Monoclinic Y4SbO4Cl from first principles

Y4SbO4Cl was derived from Y4AsO4Cl (C2/m; itself made from Tb2O2Se by substitution) by replacing As by Sb.

Method
VASP relaxed the cell in PBE, with PBE PAW potentials (O, Cl, Y_sv, Sb), a 520 eV cutoff, Gaussian smearing of 0.02 eV. A copy was also relaxed with the machine-learned potential SevenNet-l3i5.

Computing times, on virtual CPUs of a shared server
Method | k-points | One run
PBE (VASP) | 6×6×4 | 3.2 min on 4 CPUs
SevenNet-l3i5 | n/a | under 1 s on 1 CPU
One run is the wall time to compute the 10-atom cell from scratch, at fixed geometry with those k-points, plus any analysis of its bands, orbitals and charges, which differs between methods.

A machine-learned potential finds that this structure, once disturbed, distorts and gains at least 28 meV per atom.

Structure
The crystal is monoclinic (C2/m). Its primitive cell in fractional coordinates:
a, b, c = 7.071, 7.071, 7.877 Å; α, β, γ = 113.58°, 113.58°, 32.18°
O 0.27 0.27 0.3856
O 0.7625 0.7625 0.1263
O 0.2375 0.2375 0.8737
O 0.73 0.73 0.6144
Cl 0 0 0.5
Sb 0 0 0
Y 0.3477 0.3477 0.1788
Y 0.6741 0.6741 0.3043
Y 0.3259 0.3259 0.6957
Y 0.6523 0.6523 0.8212

Properties
Formation energy (eV/atom): PBE gives −2.934, SevenNet-l3i5 gives −2.902
Volume per atom (Å³): PBE gives 19.07, SevenNet-l3i5 gives 19.11
Bulk modulus (GPa): SevenNet-l3i5 gives 71

It has no band gap in PBE.

Stability
At 0 K, SevenNet-l3i5 finds it unstable, with imaginary vibration at the zone centre (down to 37i cm⁻¹).